Relaxed structures: V2AlN

One point defect at a time was put into V2AlN: Al vacancy; V-on-Al antisite; N interstitial. The perfect cell has 28 atoms. Its lattice was held, and the atoms relaxed.

A neutral Al vacancy in V2AlN (R-3m), 28-atom cell, relaxed in r2SCAN:
{"group": "R-3", "cell": {"a": 7.556, "c": 19.949}, "sites": [["Al", "18f", 0.0485, 0.2374, 0.6672], ["N", "3b", 0, 0, 0.5], ["N", "18f", 0.0472, 0.2409, 0.1678], ["V", "6c", 0, 0, 0.2207], ["V", "18f", 0.0451, 0.2369, 0.4434], ["V", "18f", 0.0461, 0.2358, 0.8874]]}

A neutral Al vacancy in V2AlN (R-3m), 28-atom cell, relaxed in PBEsol:
{"group": "R-3", "cell": {"a": 7.565, "c": 19.735}, "sites": [["Al", "18f", 0.05, 0.2396, 0.6671], ["N", "3b", 0, 0, 0.5], ["N", "18f", 0.0472, 0.2401, 0.1675], ["V", "6c", 0, 0, 0.2203], ["V", "18f", 0.0458, 0.2375, 0.4445], ["V", "18f", 0.0466, 0.2374, 0.8868]]}

A neutral V-on-Al antisite in V2AlN (R-3m), 28-atom cell, relaxed in r2SCAN:
{"group": "R-3", "cell": {"a": 7.556, "c": 19.949}, "sites": [["Al", "18f", 0.0508, 0.2422, 0.6667], ["N", "3b", 0, 0, 0.5], ["N", "18f", 0.0478, 0.239, 0.1664], ["V", "3a", 0, 0, 0], ["V", "6c", 0, 0, 0.2204], ["V", "18f", 0.0469, 0.2342, 0.8896], ["V", "18f", 0.0485, 0.2382, 0.4447]]}

A neutral V-on-Al antisite in V2AlN (R-3m), 28-atom cell, relaxed in PBEsol:
{"group": "R-3", "cell": {"a": 7.565, "c": 19.735}, "sites": [["Al", "18f", 0.0522, 0.244, 0.6667], ["N", "3b", 0, 0, 0.5], ["N", "18f", 0.0475, 0.2389, 0.1665], ["V", "3a", 0, 0, 0], ["V", "6c", 0, 0, 0.2198], ["V", "18f", 0.0467, 0.2341, 0.8888], ["V", "18f", 0.0484, 0.2382, 0.4456]]}

A neutral N interstitial in V2AlN (R-3m), 28-atom cell, relaxed in r2SCAN:
{"group": "R3", "cell": {"a": 7.556, "c": 19.949}, "sites": [["Al", "3a", 0, 0, 0.855], ["Al", "9b", 0.0529, 0.2571, 0.5252], ["Al", "9b", 0.149, 0.7179, 0.8569], ["N", "3a", 0, 0, 0.3512], ["N", "3a", 0, 0, 0.4839], ["N", "9b", 0.0493, 0.2389, 0.0233], ["N", "9b", 0.1401, 0.7155, 0.3576], ["V", "3a", 0, 0, 0.0783], ["V", "3a", 0, 0, 0.6374], ["V", "9b", 0.0487, 0.2401, 0.744], ["V", "9b", 0.0491, 0.2416, 0.3004], ["V", "9b", 0.1424, 0.7143, 0.6335], ["V", "9b", 0.1525, 0.7119, 0.0796]]}

A neutral N interstitial in V2AlN (R-3m), 28-atom cell, relaxed in PBEsol:
{"group": "R3", "cell": {"a": 7.565, "c": 19.735}, "sites": [["Al", "3a", 0, 0, 0.7123], ["Al", "9b", 0.0524, 0.2569, 0.3825], ["Al", "9b", 0.1473, 0.7165, 0.7141], ["N", "3a", 0, 0, 0.2077], ["N", "3a", 0, 0, 0.3401], ["N", "9b", 0.0498, 0.2395, 0.8807], ["N", "9b", 0.1401, 0.7155, 0.2147], ["V", "3a", 0, 0, 0.4948], ["V", "3a", 0, 0, 0.9346], ["V", "9b", 0.0491, 0.2396, 0.6003], ["V", "9b", 0.0494, 0.242, 0.1583], ["V", "9b", 0.1427, 0.7142, 0.4919], ["V", "9b", 0.1529, 0.712, 0.9359]]}
